Relaxed structures: Si3N4

A uniaxial stress strained Si3N4 along [110]. Positive strain is tensile. The atoms and the rest of the lattice relaxed, so that the only stress is the imposed one.

Si3N4 (Fd-3m), -1.6% uniaxial strain along [110], relaxed in HSE06 (VASP):
{"group": "Imma", "cell": {"a": 5.363, "b": 5.445, "c": 7.754}, "sites": [["N", "8h", 0, 0.0141, 0.2418], ["N", "8i", 0.236, 0.25, 0.008], ["Si", "4a", 0, 0, 0], ["Si", "4c", 0.25, 0.25, 0.25], ["Si", "4e", 0, 0.25, 0.6257]]}

Si3N4 (Fd-3m), -1.6% uniaxial strain along [110], relaxed in PBEsol (VASP):
{"group": "Imma", "cell": {"a": 5.39, "b": 5.473, "c": 7.794}, "sites": [["N", "8h", 0, 0.014, 0.7583], ["N", "8i", 0.2361, 0.25, 0.992], ["Si", "4a", 0, 0, 0], ["Si", "4d", 0.25, 0.25, 0.75], ["Si", "4e", 0, 0.25, 0.3743]]}

Si3N4 (Fd-3m), -1.6% uniaxial strain along [110], relaxed in r2SCAN (VASP):
{"group": "Imma", "cell": {"a": 5.379, "b": 5.461, "c": 7.778}, "sites": [["N", "8h", 0, 0.0141, 0.7581], ["N", "8i", 0.2361, 0.25, 0.9921], ["Si", "4a", 0, 0, 0], ["Si", "4d", 0.25, 0.25, 0.75], ["Si", "4e", 0, 0.25, 0.3743]]}

Si3N4 (Fd-3m), -0.8% uniaxial strain along [110], relaxed in HSE06 (VASP):
{"group": "Imma", "cell": {"a": 5.406, "b": 5.448, "c": 7.731}, "sites": [["N", "8h", 0, 0.0145, 0.2422], ["N", "8i", 0.2356, 0.25, 0.0077], ["Si", "4a", 0, 0, 0], ["Si", "4c", 0.25, 0.25, 0.25], ["Si", "4e", 0, 0.25, 0.6253]]}

Si3N4 (Fd-3m), -0.8% uniaxial strain along [110], relaxed in PBEsol (VASP):
{"group": "Imma", "cell": {"a": 5.434, "b": 5.475, "c": 7.77}, "sites": [["N", "8h", 0, 0.0145, 0.7579], ["N", "8i", 0.2356, 0.25, 0.9923], ["Si", "4a", 0, 0, 0], ["Si", "4d", 0.25, 0.25, 0.75], ["Si", "4e", 0, 0.25, 0.3746]]}

Si3N4 (Fd-3m), -0.8% uniaxial strain along [110], relaxed in r2SCAN (VASP):
{"group": "Imma", "cell": {"a": 5.423, "b": 5.464, "c": 7.755}, "sites": [["N", "8h", 0, 0.0145, 0.7578], ["N", "8i", 0.2356, 0.25, 0.9924], ["Si", "4a", 0, 0, 0], ["Si", "4d", 0.25, 0.25, 0.75], ["Si", "4e", 0, 0.25, 0.3747]]}

Si3N4 (Fd-3m), +0.8% uniaxial strain along [110], relaxed in HSE06 (VASP):
{"group": "Imma", "cell": {"a": 5.453, "b": 5.494, "c": 7.684}, "sites": [["N", "8h", 0, 0.0153, 0.7572], ["N", "8i", 0.2348, 0.25, 0.9929], ["Si", "4a", 0, 0, 0], ["Si", "4d", 0.25, 0.25, 0.75], ["Si", "4e", 0, 0.25, 0.3747]]}

Si3N4 (Fd-3m), +0.8% uniaxial strain along [110], relaxed in PBEsol (VASP):
{"group": "Imma", "cell": {"a": 5.48, "b": 5.521, "c": 7.723}, "sites": [["N", "8h", 0, 0.0154, 0.7572], ["N", "8i", 0.2347, 0.25, 0.993], ["Si", "4a", 0, 0, 0], ["Si", "4d", 0.25, 0.25, 0.75], ["Si", "4e", 0, 0.25, 0.3746]]}

Si3N4 (Fd-3m), +0.8% uniaxial strain along [110], relaxed in r2SCAN (VASP):
{"group": "Imma", "cell": {"a": 5.47, "b": 5.511, "c": 7.708}, "sites": [["N", "8h", 0, 0.0152, 0.2428], ["N", "8i", 0.2349, 0.25, 0.007], ["Si", "4a", 0, 0, 0], ["Si", "4c", 0.25, 0.25, 0.25], ["Si", "4e", 0, 0.25, 0.6253]]}

Si3N4 (Fd-3m), +1.6% uniaxial strain along [110], relaxed in HSE06 (VASP):
{"group": "Imma", "cell": {"a": 5.456, "b": 5.537, "c": 7.66}, "sites": [["N", "8h", 0, 0.0158, 0.243], ["N", "8i", 0.2344, 0.25, 0.0067], ["Si", "4a", 0, 0, 0], ["Si", "4c", 0.25, 0.25, 0.25], ["Si", "4e", 0, 0.25, 0.6257]]}

Si3N4 (Fd-3m), +1.6% uniaxial strain along [110], relaxed in PBEsol (VASP):
{"group": "Imma", "cell": {"a": 5.483, "b": 5.565, "c": 7.699}, "sites": [["N", "8h", 0, 0.0158, 0.7569], ["N", "8i", 0.2344, 0.25, 0.9934], ["Si", "4a", 0, 0, 0], ["Si", "4d", 0.25, 0.25, 0.75], ["Si", "4e", 0, 0.25, 0.3743]]}

Si3N4 (Fd-3m), +1.6% uniaxial strain along [110], relaxed in r2SCAN (VASP):
{"group": "Imma", "cell": {"a": 5.473, "b": 5.554, "c": 7.684}, "sites": [["N", "8h", 0, 0.0157, 0.243], ["N", "8i", 0.2346, 0.25, 0.0067], ["Si", "4a", 0, 0, 0], ["Si", "4c", 0.25, 0.25, 0.25], ["Si", "4e", 0, 0.25, 0.6256]]}

Si3N4 (Fd-3m), +1.6% uniaxial strain along [110], other dimensions held, relaxed in HSE06 (VASP):
{"group": "Imma", "cell": {"a": 5.45, "b": 5.537, "c": 7.708}, "sites": [["N", "8h", 0, 0.0155, 0.7573], ["N", "8i", 0.2347, 0.25, 0.993], ["Si", "4a", 0, 0, 0], ["Si", "4d", 0.25, 0.25, 0.75], ["Si", "4e", 0, 0.25, 0.3743]]}

Si3N4 (Fd-3m), +1.6% uniaxial strain along [110], other dimensions held, relaxed in PBEsol (VASP):
{"group": "Imma", "cell": {"a": 5.478, "b": 5.565, "c": 7.746}, "sites": [["N", "8h", 0, 0.0155, 0.7573], ["N", "8i", 0.2347, 0.25, 0.993], ["Si", "4a", 0, 0, 0], ["Si", "4d", 0.25, 0.25, 0.75], ["Si", "4e", 0, 0.25, 0.3743]]}

Si3N4 (Fd-3m), +1.6% uniaxial strain along [110], other dimensions held, relaxed in r2SCAN (VASP):
{"group": "Imma", "cell": {"a": 5.467, "b": 5.554, "c": 7.731}, "sites": [["N", "8h", 0, 0.0154, 0.7573], ["N", "8i", 0.2348, 0.25, 0.993], ["Si", "4a", 0, 0, 0], ["Si", "4d", 0.25, 0.25, 0.75], ["Si", "4e", 0, 0.25, 0.3744]]}
